Relaxed structures: C16H8N2

Hydrostatic pressure was applied to C16H8N2. The atoms and the lattice relaxed at each pressure.

C16H8N2 (P-1), at 3 GPa, relaxed in HSE06+D3 (VASP):
{"group": "P-1", "cell": {"a": 3.557, "b": 7.995, "c": 8.738, "alpha": 72.73, "beta": 79.02, "gamma": 86.54}, "sites": [["C", "2i", 0.0502, 0.6176, 0.5831], ["C", "2i", 0.1076, 0.7369, 0.6679], ["C", "2i", 0.1454, 0.5387, 0.33], ["C", "2i", 0.1971, 0.6598, 0.4157], ["C", "2i", 0.291, 0.581, 0.1612], ["C", "2i", 0.4002, 0.8162, 0.3301], ["C", "2i", 0.4538, 0.1502, 0.8314], ["C", "2i", 0.4887, 0.732, 0.083], ["H", "2i", 0.2404, 0.4915, 0.0959], ["H", "2i", 0.2889, 0.0327, 0.8929], ["H", "2i", 0.399, 0.2358, 0.0461], ["H", "2i", 0.4434, 0.9085, 0.3936], ["N", "2i", 0.1588, 0.8326, 0.7382]]}

C16H8N2 (P-1), at 4 GPa, relaxed in HSE06+D3 (VASP):
{"group": "P-1", "cell": {"a": 3.502, "b": 7.927, "c": 8.682, "alpha": 72.6, "beta": 79.11, "gamma": 85.89}, "sites": [["C", "2i", 0.0494, 0.6187, 0.583], ["C", "2i", 0.1066, 0.7389, 0.668], ["C", "2i", 0.1466, 0.5384, 0.3293], ["C", "2i", 0.197, 0.6608, 0.4149], ["C", "2i", 0.2926, 0.5805, 0.1596], ["C", "2i", 0.4008, 0.8178, 0.3287], ["C", "2i", 0.4506, 0.1491, 0.8334], ["C", "2i", 0.4913, 0.7322, 0.0808], ["H", "2i", 0.2417, 0.4904, 0.0939], ["H", "2i", 0.2839, 0.0313, 0.8952], ["H", "2i", 0.3955, 0.2355, 0.0489], ["H", "2i", 0.4437, 0.9109, 0.3926], ["N", "2i", 0.1578, 0.8356, 0.7384]]}

C16H8N2 (P-1), at 4 GPa, relaxed in rVV10 (our DFT code):
{"group": "P-1", "cell": {"a": 3.47, "b": 7.927, "c": 8.7, "alpha": 72.77, "beta": 79.36, "gamma": 85.22}, "sites": [["C", "2i", 0.0484, 0.6208, 0.5835], ["C", "2i", 0.1047, 0.7419, 0.6683], ["C", "2i", 0.1472, 0.5374, 0.3287], ["C", "2i", 0.1964, 0.6616, 0.4146], ["C", "2i", 0.2925, 0.5785, 0.1589], ["C", "2i", 0.3992, 0.8189, 0.3282], ["C", "2i", 0.4527, 0.1486, 0.8348], ["C", "2i", 0.49, 0.7315, 0.0794], ["H", "2i", 0.2418, 0.4872, 0.0934], ["H", "2i", 0.2859, 0.0307, 0.8967], ["H", "2i", 0.3982, 0.2366, 0.0506], ["H", "2i", 0.442, 0.9129, 0.3922], ["N", "2i", 0.1559, 0.8399, 0.7389]]}

C16H8N2 (P-1), at 4 GPa, relaxed in r2SCAN+D3(BJ) (our DFT code):
{"group": "P-1", "cell": {"a": 3.455, "b": 7.885, "c": 8.674, "alpha": 72.62, "beta": 79.26, "gamma": 84.99}, "sites": [["C", "2i", 0.0483, 0.6198, 0.5835], ["C", "2i", 0.1058, 0.7398, 0.6687], ["C", "2i", 0.1475, 0.538, 0.329], ["C", "2i", 0.197, 0.6612, 0.415], ["C", "2i", 0.2937, 0.5792, 0.1596], ["C", "2i", 0.3996, 0.8185, 0.3291], ["C", "2i", 0.4528, 0.1485, 0.8335], ["C", "2i", 0.4915, 0.7319, 0.0807], ["H", "2i", 0.2435, 0.4884, 0.0943], ["H", "2i", 0.2866, 0.0308, 0.8953], ["H", "2i", 0.3953, 0.2362, 0.0488], ["H", "2i", 0.4422, 0.9118, 0.3933], ["N", "2i", 0.159, 0.8365, 0.7395]]}
